Computed properties of BiVAs2Cl2 (P-6m2)

This crystal was derived from BiTaAs2Cl2 (P-6m2; itself made from MoSe2 by substitution) by replacing Ta by V.

PBE+D3(BJ): plane-wave DFT (GPAW), gave the structure
r2SCAN+rVV10: meta-GGA DFT (VASP), at the PBE+D3(BJ) geometry

Computing times, on virtual CPUs of a shared server
Method | k-points | One run
PBE+D3(BJ) (GPAW) | 14×14×3 | 5.7 min on 2 CPUs
r2SCAN+rVV10 (VASP) | 14×14×3 | not given
One run is the wall time to compute the 6-atom cell from scratch, at fixed geometry with those k-points, plus any analysis of its bands, orbitals and charges, which differs between methods.

A machine-learned potential finds that this structure, once disturbed, distorts and gains at least 215 meV per atom. The density of states is a broadened average over interpolated bands, and can be 20% or more from the value at the Fermi level itself. The spins were started parallel, and another order may lie lower.

The crystal is hexagonal (P-6m2). Its primitive cell in POSCAR format:
BiVAs2Cl2
1.0
3.1593 0 0
-1.5797 2.7361 0
0 0 14.6199
Cl As V Bi
2 2 1 1
Direct
0.6667 0.3333 0.1081
0.6667 0.3333 0.8919
0.3333 0.6667 0.6776
0.3333 0.6667 0.3224
0.3333 0.6667 0
0.6667 0.3333 0.5

Method | Formation energy (eV/atom) | Spin moment per atom (μB) | Volume per atom (Å³) | Density of states at E_F (states/eV per atom)
PBE+D3(BJ) | −0.171 | 0.15 | 21.06 | 0.77
r2SCAN+rVV10 | n/a | 0.16 | n/a | 0.67

It has no band gap in PBE+D3(BJ), and the states at the Fermi level are mainly V d.